Trigonal Cs6OTeS from first principles

Cs6OTeS was modelled from Cs6OTe2 (P-3m1) by replacing 50% of the Te by S in an ordered pattern.

r2SCAN: meta-GGA DFT (our DFT code), gave the structure
HSE06: hybrid DFT (VASP), at the r2SCAN geometry
PBEsol: plane-wave DFT (our DFT code), relaxed for itself

Computing times, on virtual CPUs of a shared AMD EPYC server
Method | k-points | One run
r2SCAN (our DFT code) | 4×4×4 | 68 s on 1 CPU
PBEsol (our DFT code) | 4×4×4 | 35 s on 1 CPU
r2SCAN+D4 (our DFT code) | 4×4×4 | 43 s on 1 CPU
HSE06 (VASP) | 2×2×2 | not given
DD-RSH-CAM (VASP) | 2×2×2 | not given
HSE06+BSE (VASP) | 4×4×4 | not given
One run is the wall time to compute the 9-atom cell from scratch, at fixed geometry with those k-points, plus any analysis of its bands, orbitals and charges, which differs between methods. One run of DD-RSH-CAM (VASP) leaves out the run for its permittivity. The time of a method with +BSE in its name includes its semilocal bands and screening, but not the run whose gap it borrows.

A machine-learned potential finds that this structure, once disturbed, distorts and gains at least 14 meV per atom. Spin-orbit coupling is left out of the properties listed below, though the crystal holds Te. The formation energy's elemental references include the S8 molecule.

data_Cs6OTeS
_symmetry_space_group_name_H-M 'P3m1'
_symmetry_Int_Tables_number 156
_cell_length_a 8.093
_cell_length_b 8.093
_cell_length_c 6.361
_cell_angle_alpha 90
_cell_angle_beta 90
_cell_angle_gamma 120
loop_
_atom_site_label
_atom_site_fract_x
_atom_site_fract_y
_atom_site_fract_z
O1 0 0 0.0023
S1 0.3333 0.6667 0.7794
Te1 0.6667 0.3333 0.247
Cs1 0.1759 0.3518 0.228
Cs2 0.3407 0.1703 0.7625

At 0 K, r2SCAN finds a vibration that is very soft or unstable.

Property | r2SCAN | HSE06 | PBEsol
Band gap (eV) | 2.26 | 2.72 | 1.91
Formation energy (eV/atom) | −1.194 | n/a | −1.043
Volume per atom (Å³) | 40.08 | n/a | 38.12
Harmonic-mean electron mass (m_e) | 0.406 | n/a | 0.320
Mean electronic permittivity | 3.94 | n/a | 4.53

In r2SCAN the gap is indirect; the valence edge is mainly S p and O p. The hybrid DD-RSH-CAM in the program VASP disagrees on the band gap, giving 3.63 eV. Excitons were added by the Bethe-Salpeter equation (HSE06+BSE, in VASP), on r2SCAN bands moved rigidly to the gap of HSE06. In tests, such excitons' binding energies lay 10 to 90% above those of published calculations. The ions are held still. In a polar crystal their screening weakens the real binding, at times severalfold if it is well under 1 eV. In HSE06+BSE, the lowest direct exciton's binding energy is 0.66 eV. The binding energy counts from the smallest direct gap, and that exciton is dark or weak.